Crystal record: IrCo3Ag2 (P-3m1)

This crystal was derived from IrCo3Ni2 (P-3m1; itself made from Co by substitution) by replacing Ni by Ag.

The DFT code relaxed the cell in PBEsol, with the DFT code's soft PAW datasets, plane waves to 420 eV, Gaussian smearing of 0.1 eV. A copy was also relaxed with the machine-learned potential PET-OMat-S.

Computing times, on virtual CPUs of a shared Intel Xeon (Granite Rapids) server
Method | k-points | One run
PBEsol | 18×18×4 | 88 s on 4 CPUs
PET-OMat-S | n/a | under 1 s on 1 CPU
One run is the wall time to compute the 6-atom cell from scratch, at fixed geometry with those k-points, plus any analysis of its bands, orbitals and charges, which differs between methods.

The density of states is a broadened average over interpolated bands, and can be 20% or more from the value at the Fermi level itself. The spins were started parallel, and another order may lie lower.

Trigonal, P-3m1 (No. 164), with a = 2.649 Å, c = 13.085 Å
Co 1a (0, 0, 0), 2d (1/3, 2/3, 0.1427)
Ag 2d (2/3, 1/3, 0.3148)
Ir 1b (0, 0, 1/2)

At 0 K, PET-OMat-S finds no imaginary vibration at the zone centre. In PBEsol it is unstable against its elements.

Property | PBEsol | PET-OMat-S
Formation energy (eV/atom) | 0.316 | 0.303
Spin moment per atom (μB) | 0.85 | n/a
Volume per atom (Å³) | 13.26 | 13.90
Bulk modulus (GPa) | n/a | 170
Density of states at E_F (states/eV per atom) | 0.96 | n/a

It has no band gap in PBEsol, and the states at the Fermi level are mainly Co d and Ir d.